Relaxed structures from a DFT study of Mn on Mo's site in MoS2 (P63/mmc)

They can include metastable forms and reference structures, such as a clean host or a free molecule. Learned potentials proposed many of the starting structures, and made any amorphous part.

A periodic cell (MnMo17S36, charge -1, atomic moments summing to 2.1 μB), relaxed in r2SCAN+rVV10:
54
Lattice="9.5196 0 0 4.7598 8.2442 0 0 0 12.4361" pbc="T T T"
S 4.774 0.915 1.539
S 6.333 3.672 1.549
S 4.759 6.397 1.547
S 7.938 6.418 1.544
S 11.106 6.428 1.538
S 1.539 0.932 1.6
S 8.062 0.991 1.648
S 9.508 3.618 1.6
S 3.148 3.654 1.555
Mo 3.18 1.81 3.103
Mo 6.322 1.857 3.104
Mn 9.615 1.887 3.102
Mo 4.74 4.569 3.103
Mo 7.891 4.597 3.103
Mo 11.087 4.6 3.103
Mo 6.338 7.284 3.102
Mo 9.522 7.331 3.103
Mo 12.701 7.292 3.101
S 1.539 0.932 4.605
S 8.063 0.989 4.558
S 9.508 3.617 4.605
S 4.772 0.913 4.668
S 3.147 3.654 4.651
S 6.333 3.673 4.659
S 4.758 6.398 4.658
S 7.938 6.418 4.661
S 11.108 6.428 4.667
S 3.171 1.831 7.771
S 6.345 1.83 7.771
S 9.517 1.832 7.772
S 4.756 4.578 7.772
S 7.931 4.578 7.772
S 11.103 4.579 7.771
S 6.344 7.327 7.772
S 9.518 7.328 7.772
S 12.69 7.329 7.771
Mo 1.588 0.919 9.326
Mo 4.763 0.919 9.326
Mo 7.936 0.92 9.326
Mo 3.174 3.666 9.326
Mo 6.349 3.666 9.326
Mo 9.521 3.666 9.327
Mo 4.761 6.415 9.326
Mo 7.935 6.415 9.326
Mo 11.109 6.415 9.326
S 3.17 1.83 10.881
S 6.345 1.83 10.882
S 9.518 1.83 10.881
S 4.756 4.578 10.88
S 7.931 4.578 10.88
S 11.104 4.578 10.881
S 6.343 7.327 10.881
S 9.519 7.327 10.881
S 12.691 7.328 10.881

A periodic cell (MnMo17S36, charge -1, atomic moments summing to 3.9 μB), relaxed in r2SCAN+rVV10:
54
Lattice="9.5196 0 0 4.7598 8.2442 0 0 0 12.4361" pbc="T T T"
S 4.766 0.913 1.537
S 7.948 6.423 1.55
S 11.101 6.421 1.538
S 1.538 0.942 1.619
S 7.991 0.952 1.627
S 9.518 3.614 1.617
S 3.171 3.666 1.555
S 6.352 3.672 1.559
S 4.767 6.413 1.56
Mo 3.203 1.832 3.103
Mo 6.304 1.838 3.105
Mn 9.528 1.84 3.103
Mo 4.755 4.576 3.104
Mo 7.915 4.613 3.104
Mo 11.118 4.607 3.105
Mo 6.362 7.295 3.103
Mo 9.519 7.329 3.104
Mo 12.677 7.289 3.102
S 1.538 0.943 4.588
S 7.992 0.951 4.58
S 9.517 3.615 4.592
S 6.352 3.673 4.648
S 4.766 6.412 4.648
S 4.763 0.911 4.672
S 3.171 3.665 4.652
S 7.947 6.425 4.658
S 11.105 6.423 4.668
S 3.171 1.831 7.769
S 6.347 1.83 7.77
S 9.519 1.832 7.77
S 4.76 4.579 7.77
S 7.933 4.579 7.77
S 11.105 4.578 7.77
S 6.346 7.327 7.771
S 9.521 7.328 7.77
S 12.692 7.328 7.77
Mo 1.59 0.92 9.325
Mo 4.763 0.921 9.325
Mo 7.938 0.92 9.325
Mo 3.177 3.667 9.325
Mo 6.351 3.667 9.325
Mo 9.523 3.668 9.326
Mo 4.763 6.417 9.326
Mo 7.938 6.416 9.325
Mo 11.111 6.415 9.325
S 3.17 1.832 10.881
S 6.346 1.831 10.881
S 9.519 1.832 10.881
S 4.759 4.58 10.881
S 7.931 4.58 10.88
S 11.105 4.579 10.881
S 6.345 7.33 10.88
S 9.52 7.329 10.881
S 12.691 7.33 10.881

A periodic cell (MnMo17S36, charge -2, atomic moments summing to 3 μB), relaxed in r2SCAN+rVV10:
54
Lattice="9.5196 0 0 4.7598 8.2442 0 0 0 12.4361" pbc="T T T"
S 4.767 0.913 1.529
S 7.947 6.421 1.544
S 11.101 6.419 1.532
S 1.531 0.947 1.613
S 7.998 0.956 1.621
S 9.519 3.61 1.61
S 3.168 3.665 1.554
S 6.349 3.672 1.554
S 4.766 6.41 1.555
Mo 3.206 1.831 3.103
Mo 6.305 1.842 3.106
Mn 9.529 1.845 3.105
Mo 4.756 4.577 3.105
Mo 7.915 4.61 3.106
Mo 11.119 4.609 3.107
Mo 6.359 7.295 3.103
Mo 9.52 7.33 3.104
Mo 12.683 7.288 3.102
S 1.533 0.948 4.595
S 7.999 0.955 4.587
S 9.517 3.61 4.602
S 4.762 0.91 4.682
S 3.17 3.663 4.655
S 6.351 3.672 4.654
S 4.765 6.41 4.655
S 7.945 6.424 4.665
S 11.106 6.425 4.676
S 3.17 1.833 7.766
S 6.348 1.83 7.766
S 9.518 1.834 7.768
S 4.76 4.582 7.767
S 7.932 4.58 7.768
S 11.106 4.577 7.768
S 6.346 7.325 7.767
S 9.521 7.329 7.768
S 12.69 7.329 7.766
Mo 1.592 0.915 9.323
Mo 4.761 0.924 9.324
Mo 7.937 0.918 9.324
Mo 3.177 3.667 9.325
Mo 6.351 3.666 9.324
Mo 9.522 3.672 9.326
Mo 4.762 6.418 9.325
Mo 7.935 6.414 9.325
Mo 11.112 6.411 9.325
S 3.17 1.832 10.882
S 6.347 1.83 10.883
S 9.52 1.831 10.88
S 4.761 4.58 10.882
S 7.929 4.58 10.882
S 11.107 4.577 10.883
S 6.346 7.328 10.882
S 9.521 7.33 10.882
S 12.691 7.33 10.883

A periodic cell (MnMo17S36, atomic moments summing to 1.2 μB), relaxed in r2SCAN+rVV10:
54
Lattice="9.5196 0 0 4.7598 8.2442 0 0 0 12.4361" pbc="T T T"
S 4.754 6.373 1.537
S 7.929 6.429 1.54
S 11.103 6.431 1.54
S 4.755 0.919 1.55
S 1.475 0.951 1.628
S 8.041 0.959 1.629
S 3.155 3.648 1.553
S 6.361 3.653 1.554
S 9.514 3.659 1.584
Mo 3.159 1.82 3.105
Mo 6.346 1.823 3.105
Mn 9.515 1.952 3.104
Mo 4.754 4.551 3.105
Mo 7.937 4.607 3.105
Mo 11.096 4.601 3.105
Mo 6.307 7.267 3.105
Mo 9.512 7.336 3.105
Mo 12.716 7.272 3.104
S 1.475 0.951 4.582
S 8.041 0.958 4.58
S 9.515 3.659 4.625
S 4.756 0.919 4.66
S 3.155 3.647 4.657
S 6.361 3.652 4.655
S 4.754 6.372 4.672
S 7.928 6.428 4.67
S 11.104 6.43 4.67
S 3.172 1.829 7.77
S 6.348 1.829 7.77
S 9.52 1.831 7.773
S 4.76 4.576 7.773
S 7.933 4.579 7.772
S 11.106 4.579 7.771
S 6.346 7.328 7.771
S 9.52 7.328 7.772
S 12.694 7.327 7.771
Mo 1.589 0.918 9.326
Mo 4.763 0.919 9.325
Mo 7.937 0.918 9.326
Mo 3.176 3.664 9.326
Mo 6.351 3.664 9.326
Mo 9.523 3.666 9.326
Mo 4.764 6.414 9.326
Mo 7.936 6.415 9.326
Mo 11.111 6.415 9.325
S 3.172 1.829 10.882
S 6.348 1.828 10.882
S 9.52 1.831 10.879
S 4.76 4.576 10.879
S 7.933 4.578 10.88
S 11.106 4.579 10.88
S 6.346 7.327 10.88
S 9.52 7.327 10.879
S 12.694 7.327 10.88

A periodic cell (MnMo37S76, charge +1), relaxed in r2SCAN+rVV10:
114
Lattice="-11.1062 -8.2442 0 1.5866 -13.7404 0 -3.1732 -5.4962 12.4361" pbc="T T T"
S -6.348 -18.32 1.543
S -7.936 -15.582 1.547
S -4.756 -15.569 1.547
S -1.577 -15.56 1.547
S -9.518 -12.825 1.547
S -3.159 -12.821 1.548
S -11.104 -10.072 1.543
S -7.938 -10.065 1.547
S -4.76 -10.073 1.547
S -1.583 -10.076 1.543
S -6.358 -7.325 1.548
S -3.177 -7.326 1.547
S 0.006 -7.338 1.546
S -4.756 -4.574 1.548
S -1.583 -4.582 1.547
S -8.006 -21.025 1.605
S -9.518 -18.405 1.605
S -6.344 -12.822 1.55
S 0.078 -12.779 1.605
Mn -9.517 -20.152 3.103
Mo -6.358 -20.148 3.103
Mo -7.935 -17.415 3.103
Mo -4.76 -17.402 3.103
Mo -9.518 -14.66 3.103
Mo -6.346 -14.661 3.103
Mo -3.167 -14.652 3.103
Mo 0.011 -14.645 3.103
Mo -11.104 -11.906 3.103
Mo -7.936 -11.904 3.103
Mo -4.752 -11.905 3.103
Mo -1.572 -11.903 3.103
Mo -9.527 -9.151 3.103
Mo -6.349 -9.157 3.103
Mo -3.172 -9.16 3.103
Mo 0.005 -9.17 3.103
Mo -4.765 -6.407 3.103
Mo -1.586 -6.418 3.102
Mo -3.166 -3.659 3.103
S -11.029 -21.023 4.601
S -8.006 -21.025 4.602
S -9.519 -18.405 4.601
S -6.348 -18.32 4.663
S -3.169 -18.314 4.658
S -11.1 -15.582 4.658
S -7.937 -15.581 4.659
S -4.756 -15.569 4.659
S -1.577 -15.56 4.659
S -9.518 -12.825 4.659
S -6.344 -12.823 4.656
S -3.159 -12.821 4.659
S -11.105 -10.073 4.663
S -7.938 -10.065 4.66
S -4.76 -10.073 4.659
S -1.583 -10.076 4.663
S -6.358 -7.325 4.659
S -3.177 -7.326 4.658
S -1.583 -4.582 4.658
S -11.105 -22.898 7.769
S -9.519 -20.152 7.775
S -6.348 -20.153 7.769
S -11.104 -17.405 7.77
S -7.934 -17.405 7.77
S -4.76 -17.404 7.769
S -1.585 -17.403 7.766
S -12.692 -14.657 7.768
S -9.518 -14.656 7.769
S -6.346 -14.656 7.77
S -3.173 -14.655 7.769
S -11.104 -11.907 7.769
S -7.932 -11.907 7.769
S -4.759 -11.908 7.769
S -1.584 -11.909 7.77
S -9.519 -9.158 7.77
S -6.346 -9.16 7.77
S -3.172 -9.16 7.77
S -4.76 -6.413 7.768
Mo -9.519 -23.816 9.325
Mo -11.105 -21.068 9.328
Mo -7.932 -21.068 9.328
Mo -12.691 -18.32 9.324
Mo -9.519 -18.32 9.328
Mo -6.346 -18.32 9.324
Mo -3.172 -18.32 9.321
Mo -11.105 -15.571 9.324
Mo -7.932 -15.572 9.325
Mo -4.758 -15.572 9.325
Mo -1.586 -15.572 9.322
Mo -12.692 -12.823 9.321
Mo -9.519 -12.823 9.324
Mo -6.345 -12.823 9.325
Mo -3.172 -12.824 9.325
Mo -7.932 -10.075 9.325
Mo -4.759 -10.076 9.324
Mo -6.346 -7.327 9.325
Mo -3.172 -7.327 9.324
S -11.107 -22.902 10.88
S -7.933 -22.901 10.88
S -12.693 -20.152 10.881
S -9.519 -20.152 10.883
S -6.345 -20.151 10.88
S -11.107 -17.403 10.88
S -7.931 -17.404 10.88
S -4.757 -17.405 10.879
S -1.586 -17.404 10.874
S -12.692 -14.654 10.879
S -9.519 -14.655 10.879
S -6.345 -14.656 10.879
S -3.171 -14.657 10.88
S -11.107 -11.909 10.879
S -7.932 -11.908 10.88
S -4.759 -11.908 10.88
S -6.346 -9.159 10.88
S -3.173 -9.159 10.879
S -4.759 -6.41 10.879

A periodic cell (MnMo37S76, charge -1, atomic moments summing to 2.1 μB), relaxed in r2SCAN+rVV10:
114
Lattice="-11.1062 -8.2442 0 1.5866 -13.7404 0 -3.1732 -5.4962 12.4361" pbc="T T T"
S -7.943 -15.569 1.546
S -1.58 -15.558 1.546
S -3.156 -12.826 1.545
S -11.107 -10.094 1.546
S -7.929 -10.086 1.541
S -1.604 -10.065 1.548
S -6.351 -7.339 1.548
S -0.008 -7.317 1.542
S -7.973 -21.061 1.6
S -9.535 -18.356 1.599
S -6.367 -18.331 1.556
S -4.761 -15.574 1.556
S -9.518 -12.826 1.553
S -6.341 -12.83 1.551
S 0.122 -12.753 1.64
S -4.764 -10.084 1.553
S -3.183 -7.322 1.552
S -4.77 -4.576 1.553
S -1.599 -4.577 1.552
Mo -6.339 -20.174 3.107
Mn -9.418 -20.091 3.107
Mo -7.949 -17.384 3.107
Mo -4.772 -17.409 3.107
Mo -9.526 -14.656 3.106
Mo -6.352 -14.659 3.107
Mo -3.166 -14.653 3.107
Mo 0.018 -14.689 3.107
Mo -11.113 -11.916 3.106
Mo -7.925 -11.911 3.106
Mo -4.752 -11.921 3.107
Mo -1.605 -11.876 3.107
Mo -9.521 -9.217 3.107
Mo -6.351 -9.169 3.107
Mo -3.185 -9.156 3.107
Mo -0.051 -9.13 3.107
Mo -4.769 -6.411 3.107
Mo -1.592 -6.406 3.106
Mo -3.184 -3.654 3.107
S -7.973 -21.061 4.614
S -10.984 -20.997 4.573
S -9.535 -18.355 4.615
S -6.367 -18.33 4.657
S -3.183 -18.317 4.66
S -11.114 -15.561 4.67
S -7.943 -15.569 4.667
S -4.761 -15.574 4.657
S -1.58 -15.558 4.668
S -9.519 -12.826 4.659
S -6.341 -12.83 4.662
S -3.156 -12.826 4.668
S -11.106 -10.095 4.666
S -7.929 -10.086 4.672
S -4.764 -10.084 4.66
S -1.604 -10.065 4.665
S -6.35 -7.339 4.666
S -3.183 -7.323 4.661
S -1.598 -4.578 4.661
S -11.104 -22.898 7.768
S -9.518 -20.152 7.772
S -6.346 -20.153 7.769
S -11.104 -17.404 7.769
S -7.933 -17.405 7.769
S -4.76 -17.404 7.77
S -1.585 -17.404 7.768
S -12.693 -14.656 7.77
S -9.519 -14.656 7.77
S -6.345 -14.657 7.77
S -3.173 -14.656 7.769
S -11.105 -11.908 7.77
S -7.933 -11.908 7.77
S -4.759 -11.908 7.769
S -1.584 -11.909 7.768
S -9.519 -9.158 7.77
S -6.346 -9.159 7.77
S -3.174 -9.159 7.769
S -4.759 -6.412 7.771
Mo -9.519 -23.816 9.326
Mo -11.105 -21.068 9.326
Mo -7.932 -21.067 9.327
Mo -12.692 -18.32 9.324
Mo -9.519 -18.32 9.326
Mo -6.345 -18.32 9.326
Mo -3.172 -18.319 9.325
Mo -11.106 -15.572 9.326
Mo -7.932 -15.572 9.325
Mo -4.758 -15.572 9.326
Mo -1.585 -15.572 9.323
Mo -12.692 -12.823 9.325
Mo -9.519 -12.824 9.326
Mo -6.346 -12.824 9.325
Mo -3.172 -12.824 9.324
Mo -7.933 -10.075 9.326
Mo -4.759 -10.076 9.325
Mo -6.345 -7.327 9.327
Mo -3.173 -7.327 9.327
S -11.107 -22.901 10.882
S -7.933 -22.901 10.882
S -12.692 -20.152 10.88
S -9.519 -20.152 10.883
S -6.345 -20.152 10.883
S -11.107 -17.404 10.881
S -7.932 -17.404 10.881
S -4.757 -17.405 10.882
S -1.585 -17.403 10.879
S -12.692 -14.655 10.882
S -9.519 -14.656 10.881
S -6.346 -14.656 10.881
S -3.171 -14.656 10.881
S -11.107 -11.908 10.883
S -7.932 -11.908 10.882
S -4.759 -11.908 10.881
S -6.346 -9.16 10.882
S -3.172 -9.161 10.881
S -4.759 -6.409 10.883

A periodic cell (MnMo37S76, charge -2, atomic moments summing to 3 μB), relaxed in r2SCAN+rVV10:
114
Lattice="-11.1062 -8.2442 0 1.5866 -13.7404 0 -3.1732 -5.4962 12.4361" pbc="T T T"
S -7.939 -15.564 1.543
S -1.597 -15.572 1.544
S -3.176 -12.833 1.543
S -7.922 -10.075 1.543
S -6.34 -7.337 1.544
S 0.004 -7.316 1.544
S -7.978 -21.042 1.611
S -9.52 -18.372 1.612
S -6.345 -18.319 1.556
S -4.766 -15.572 1.556
S -9.515 -12.817 1.556
S -6.345 -12.824 1.551
S 0.047 -12.797 1.612
S -11.106 -10.078 1.556
S -4.755 -10.081 1.556
S -1.588 -10.072 1.556
S -3.169 -7.326 1.554
S -4.761 -4.583 1.554
S -1.589 -4.575 1.554
Mn -9.517 -20.151 3.109
Mo -6.303 -20.143 3.108
Mo -7.903 -17.372 3.108
Mo -4.761 -17.406 3.108
Mo -9.519 -14.651 3.108
Mo -6.357 -14.652 3.108
Mo -3.178 -14.658 3.108
Mo -0.012 -14.698 3.108
Mo -11.107 -11.907 3.108
Mo -7.923 -11.902 3.108
Mo -4.758 -11.919 3.108
Mo -1.629 -11.896 3.108
Mo -9.505 -9.202 3.108
Mo -6.342 -9.163 3.108
Mo -3.172 -9.158 3.108
Mo -0.029 -9.125 3.108
Mo -4.759 -6.42 3.108
Mo -1.581 -6.405 3.108
Mo -3.181 -3.661 3.108
S -7.978 -21.042 4.606
S -9.52 -18.371 4.606
S 0.047 -12.796 4.604
S -6.344 -18.319 4.661
S -3.174 -18.324 4.662
S -11.102 -15.56 4.672
S -7.939 -15.564 4.674
S -4.766 -15.572 4.66
S -1.596 -15.572 4.671
S -9.516 -12.817 4.66
S -6.345 -12.824 4.665
S -3.176 -12.833 4.673
S -11.106 -10.078 4.66
S -7.922 -10.075 4.673
S -4.755 -10.081 4.661
S -1.588 -10.073 4.66
S -6.34 -7.336 4.672
S -3.168 -7.326 4.662
S -1.589 -4.575 4.662
S -11.105 -22.899 7.769
S -9.519 -20.152 7.77
S -6.346 -20.152 7.769
S -11.104 -17.404 7.768
S -7.933 -17.405 7.768
S -4.758 -17.403 7.771
S -1.585 -17.404 7.77
S -12.693 -14.656 7.771
S -9.52 -14.655 7.77
S -6.345 -14.656 7.771
S -3.172 -14.656 7.77
S -11.106 -11.908 7.771
S -7.933 -11.908 7.771
S -4.759 -11.908 7.771
S -1.584 -11.909 7.768
S -9.519 -9.158 7.769
S -6.346 -9.159 7.77
S -3.173 -9.159 7.77
S -4.758 -6.411 7.772
Mo -9.519 -23.815 9.327
Mo -11.105 -21.068 9.327
Mo -7.932 -21.067 9.326
Mo -12.692 -18.32 9.325
Mo -9.519 -18.32 9.326
Mo -6.345 -18.32 9.326
Mo -3.172 -18.319 9.327
Mo -11.106 -15.572 9.327
Mo -7.932 -15.572 9.326
Mo -4.758 -15.572 9.328
Mo -1.585 -15.572 9.326
Mo -12.692 -12.823 9.327
Mo -9.519 -12.824 9.328
Mo -6.346 -12.823 9.327
Mo -3.172 -12.824 9.327
Mo -7.932 -10.075 9.326
Mo -4.759 -10.075 9.327
Mo -6.346 -7.327 9.327
Mo -3.172 -7.327 9.328
S -11.106 -22.901 10.884
S -7.932 -22.899 10.883
S -12.692 -20.152 10.883
S -9.518 -20.152 10.883
S -6.346 -20.151 10.883
S -11.106 -17.405 10.882
S -7.932 -17.404 10.882
S -4.758 -17.405 10.885
S -1.586 -17.403 10.883
S -12.692 -14.655 10.885
S -9.519 -14.656 10.883
S -6.346 -14.656 10.883
S -3.17 -14.656 10.885
S -11.107 -11.908 10.885
S -7.932 -11.907 10.883
S -4.759 -11.908 10.883
S -6.346 -9.159 10.883
S -3.172 -9.161 10.883
S -4.76 -6.41 10.885

A periodic cell (MnMo37S76, atomic moments summing to 1.2 μB), relaxed in r2SCAN+rVV10:
114
Lattice="-11.1062 -8.2442 0 1.5866 -13.7404 0 -3.1732 -5.4962 12.4361" pbc="T T T"
S -7.934 -15.57 1.549
S -1.584 -15.582 1.545
S -11.113 -10.119 1.543
S -7.945 -10.085 1.543
S -0.007 -7.325 1.55
S -8.043 -21.039 1.626
S -9.525 -18.331 1.584
S -6.362 -18.337 1.552
S -4.758 -15.585 1.554
S -9.516 -12.836 1.551
S -6.34 -12.832 1.553
S -3.154 -12.839 1.551
S 0.098 -12.793 1.622
S -4.765 -10.089 1.554
S -1.581 -10.09 1.553
S -6.374 -7.345 1.55
S -3.19 -7.345 1.552
S -4.771 -4.595 1.553
S -1.602 -4.599 1.552
Mo -6.366 -20.168 3.108
Mn -9.527 -20.043 3.107
Mo -7.939 -17.392 3.107
Mo -4.769 -17.418 3.108
Mo -9.521 -14.659 3.107
Mo -6.343 -14.663 3.107
Mo -3.165 -14.667 3.107
Mo 0.021 -14.713 3.107
Mo -11.113 -11.936 3.107
Mo -7.929 -11.914 3.107
Mo -4.749 -11.921 3.107
Mo -1.575 -11.923 3.107
Mo -9.548 -9.219 3.107
Mo -6.361 -9.174 3.108
Mo -3.176 -9.174 3.107
Mo 0.001 -9.145 3.108
Mo -4.78 -6.428 3.107
Mo -1.603 -6.427 3.107
Mo -3.185 -3.674 3.107
S -11.009 -21.038 4.593
S -8.043 -21.04 4.589
S -9.525 -18.331 4.631
S -6.362 -18.337 4.663
S -3.185 -18.336 4.662
S -11.113 -15.569 4.665
S -7.934 -15.57 4.666
S -4.758 -15.585 4.661
S -1.583 -15.582 4.67
S -9.517 -12.836 4.663
S -6.34 -12.832 4.662
S -3.154 -12.839 4.664
S -11.113 -10.119 4.671
S -7.945 -10.085 4.671
S -4.765 -10.089 4.661
S -1.581 -10.091 4.662
S -6.374 -7.345 4.665
S -3.19 -7.345 4.663
S -1.602 -4.599 4.662
S -11.104 -22.897 7.769
S -9.518 -20.15 7.774
S -6.347 -20.153 7.77
S -11.104 -17.403 7.771
S -7.933 -17.403 7.771
S -4.759 -17.404 7.77
S -1.585 -17.403 7.768
S -12.692 -14.656 7.771
S -9.519 -14.655 7.772
S -6.345 -14.656 7.771
S -3.173 -14.655 7.77
S -11.105 -11.908 7.771
S -7.933 -11.907 7.771
S -4.759 -11.908 7.77
S -1.583 -11.908 7.769
S -9.519 -9.157 7.77
S -6.346 -9.159 7.77
S -3.172 -9.159 7.77
S -4.759 -6.412 7.77
Mo -9.519 -23.817 9.326
Mo -11.105 -21.068 9.327
Mo -7.933 -21.068 9.328
Mo -12.692 -18.321 9.325
Mo -9.519 -18.32 9.328
Mo -6.346 -18.321 9.326
Mo -3.172 -18.32 9.324
Mo -11.106 -15.572 9.327
Mo -7.932 -15.572 9.327
Mo -4.759 -15.573 9.326
Mo -1.586 -15.572 9.323
Mo -12.693 -12.824 9.325
Mo -9.519 -12.824 9.327
Mo -6.346 -12.824 9.326
Mo -3.172 -12.824 9.325
Mo -7.933 -10.076 9.326
Mo -4.759 -10.076 9.325
Mo -6.346 -7.328 9.326
Mo -3.173 -7.328 9.327
S -11.106 -22.901 10.882
S -7.933 -22.9 10.882
S -12.692 -20.152 10.881
S -9.519 -20.151 10.884
S -6.345 -20.151 10.882
S -11.106 -17.403 10.882
S -7.931 -17.404 10.883
S -4.757 -17.405 10.882
S -1.586 -17.403 10.878
S -12.693 -14.654 10.883
S -9.519 -14.655 10.883
S -6.345 -14.655 10.882
S -3.171 -14.656 10.881
S -11.107 -11.908 10.883
S -7.932 -11.907 10.882
S -4.759 -11.908 10.881
S -6.345 -9.16 10.881
S -3.172 -9.161 10.881
S -4.759 -6.409 10.882

A periodic cell (MnMo17S36, charge +1), relaxed in HSE06:
54
Lattice="9.5196 0 0 4.7598 8.2442 0 0 0 12.4361" pbc="T T T"
S 4.761 0.921 1.577
S 1.513 0.954 1.625
S 8.016 0.965 1.627
S 9.515 3.589 1.623
S 3.17 3.664 1.563
S 6.352 3.666 1.562
S 4.762 6.419 1.562
S 7.935 6.416 1.562
S 11.11 6.414 1.574
Mo 3.157 1.833 3.103
Mo 6.358 1.834 3.102
Mn 9.52 1.834 3.103
Mo 4.757 4.579 3.102
Mo 7.933 4.576 3.102
Mo 11.099 4.568 3.102
Mo 6.342 7.331 3.102
Mo 9.518 7.327 3.103
Mo 12.7 7.337 3.102
S 4.761 0.921 4.628
S 1.514 0.953 4.581
S 8.016 0.964 4.578
S 9.516 3.588 4.58
S 3.171 3.665 4.642
S 6.352 3.665 4.643
S 4.762 6.418 4.642
S 7.934 6.415 4.643
S 11.11 6.413 4.63
S 3.174 1.832 7.793
S 6.347 1.832 7.793
S 9.52 1.833 7.795
S 4.76 4.581 7.795
S 7.934 4.581 7.793
S 11.106 4.581 7.792
S 6.347 7.33 7.793
S 9.52 7.329 7.794
S 12.693 7.33 7.793
Mo 1.591 0.92 9.327
Mo 4.764 0.92 9.327
Mo 7.938 0.92 9.327
Mo 3.177 3.668 9.327
Mo 6.352 3.668 9.327
Mo 9.524 3.668 9.326
Mo 4.764 6.418 9.327
Mo 7.937 6.416 9.327
Mo 11.111 6.416 9.327
S 3.174 1.832 10.861
S 6.348 1.832 10.861
S 9.521 1.833 10.858
S 4.76 4.58 10.859
S 7.935 4.58 10.86
S 11.106 4.581 10.861
S 6.348 7.33 10.861
S 9.521 7.329 10.86
S 12.693 7.33 10.861

A periodic cell (MnMo17S36, net moment 1 μB), relaxed in HSE06:
54
Lattice="9.5196 0 0 4.7598 8.2442 0 0 0 12.4361" pbc="T T T"
S 1.5 0.938 1.633
S 4.756 0.909 1.566
S 8.017 0.946 1.636
S 3.152 3.646 1.578
S 6.358 3.651 1.58
S 9.512 3.69 1.592
S 4.754 6.365 1.558
S 7.924 6.434 1.557
S 11.105 6.433 1.558
Mo 3.174 1.808 3.106
Mo 6.331 1.814 3.106
Mn 9.517 1.94 3.106
Mo 4.752 4.551 3.106
Mo 7.928 4.628 3.106
Mo 11.097 4.617 3.106
Mo 6.305 7.261 3.106
Mo 9.512 7.337 3.106
Mo 12.716 7.266 3.105
S 1.501 0.937 4.579
S 4.756 0.908 4.646
S 8.017 0.945 4.576
S 3.152 3.646 4.633
S 6.359 3.65 4.631
S 9.512 3.69 4.619
S 4.754 6.365 4.653
S 7.925 6.433 4.654
S 11.106 6.433 4.653
S 3.173 1.83 7.79
S 6.349 1.83 7.79
S 9.521 1.832 7.791
S 4.761 4.577 7.791
S 7.934 4.58 7.791
S 11.107 4.58 7.79
S 6.347 7.329 7.791
S 9.521 7.329 7.791
S 12.695 7.328 7.79
Mo 1.59 0.919 9.325
Mo 4.764 0.919 9.325
Mo 7.939 0.919 9.325
Mo 3.177 3.665 9.325
Mo 6.351 3.665 9.325
Mo 9.524 3.667 9.325
Mo 4.764 6.414 9.325
Mo 7.937 6.415 9.325
Mo 11.111 6.415 9.325
S 3.174 1.83 10.86
S 6.348 1.83 10.86
S 9.521 1.832 10.859
S 4.761 4.577 10.859
S 7.934 4.58 10.859
S 11.107 4.58 10.859
S 6.347 7.328 10.859
S 9.521 7.328 10.858
S 12.695 7.328 10.859

A periodic cell (MnMo17S36, charge -1, net moment 2 μB), relaxed in HSE06:
54
Lattice="9.5196 0 0 4.7598 8.2442 0 0 0 12.4361" pbc="T T T"
S 1.561 0.914 1.613
S 4.781 0.911 1.556
S 8.034 0.974 1.639
S 3.14 3.649 1.582
S 9.505 3.647 1.614
S 6.327 3.672 1.571
S 4.756 6.391 1.569
S 7.937 6.417 1.565
S 11.108 6.436 1.554
Mo 3.197 1.796 3.104
Mo 6.32 1.864 3.106
Mn 9.597 1.878 3.105
Mo 4.74 4.569 3.105
Mo 7.885 4.604 3.105
Mo 11.084 4.623 3.105
Mo 6.34 7.273 3.104
Mo 9.528 7.334 3.105
Mo 12.707 7.287 3.104
S 1.56 0.914 4.595
S 8.035 0.973 4.57
S 3.14 3.649 4.628
S 9.505 3.647 4.596
S 6.327 3.672 4.64
S 4.755 6.392 4.64
S 7.937 6.417 4.644
S 4.78 0.91 4.654
S 11.109 6.437 4.654
S 3.172 1.831 7.788
S 6.347 1.832 7.789
S 9.519 1.833 7.789
S 4.758 4.579 7.79
S 7.932 4.58 7.789
S 11.105 4.58 7.789
S 6.345 7.328 7.79
S 9.52 7.329 7.79
S 12.693 7.33 7.789
Mo 1.589 0.919 9.324
Mo 4.763 0.92 9.324
Mo 7.937 0.92 9.325
Mo 3.174 3.666 9.325
Mo 6.349 3.667 9.325
Mo 9.522 3.667 9.325
Mo 4.762 6.415 9.324
Mo 7.936 6.415 9.325
Mo 11.109 6.416 9.325
S 3.172 1.831 10.861
S 6.348 1.831 10.86
S 9.52 1.832 10.86
S 4.758 4.579 10.859
S 7.932 4.58 10.86
S 11.105 4.58 10.86
S 6.345 7.328 10.86
S 9.52 7.329 10.859
S 12.693 7.33 10.86

A periodic cell (MnMo17S36, charge -2, net moment 3 μB), relaxed in HSE06:
54
Lattice="9.5196 0 0 4.7598 8.2442 0 0 0 12.4361" pbc="T T T"
S 4.766 0.909 1.542
S 11.099 6.422 1.547
S 1.542 0.942 1.627
S 7.983 0.946 1.632
S 9.519 3.617 1.626
S 3.169 3.665 1.576
S 6.346 3.672 1.576
S 4.765 6.407 1.575
S 7.946 6.422 1.566
Mo 3.218 1.834 3.105
Mo 6.296 1.845 3.105
Mn 9.524 1.839 3.105
Mo 4.754 4.577 3.105
Mo 7.906 4.61 3.105
Mo 11.128 4.617 3.105
Mo 6.355 7.289 3.104
Mo 9.522 7.332 3.105
Mo 12.681 7.279 3.104
S 1.542 0.942 4.582
S 7.984 0.946 4.577
S 9.518 3.618 4.585
S 3.17 3.664 4.634
S 6.346 3.673 4.634
S 4.764 6.407 4.634
S 7.945 6.423 4.643
S 4.763 0.908 4.668
S 11.102 6.424 4.662
S 3.174 1.832 7.787
S 6.348 1.833 7.787
S 9.52 1.833 7.787
S 4.76 4.581 7.788
S 7.934 4.581 7.788
S 11.106 4.581 7.788
S 6.347 7.329 7.788
S 9.521 7.33 7.788
S 12.694 7.331 7.787
Mo 1.59 0.921 9.323
Mo 4.765 0.92 9.324
Mo 7.937 0.92 9.324
Mo 3.175 3.667 9.324
Mo 6.351 3.668 9.324
Mo 9.524 3.667 9.325
Mo 4.764 6.417 9.324
Mo 7.936 6.416 9.324
Mo 11.111 6.417 9.324
S 3.173 1.831 10.861
S 6.349 1.832 10.861
S 9.521 1.831 10.861
S 4.76 4.58 10.86
S 7.934 4.581 10.861
S 11.107 4.58 10.861
S 6.347 7.33 10.86
S 9.521 7.329 10.861
S 12.694 7.33 10.861
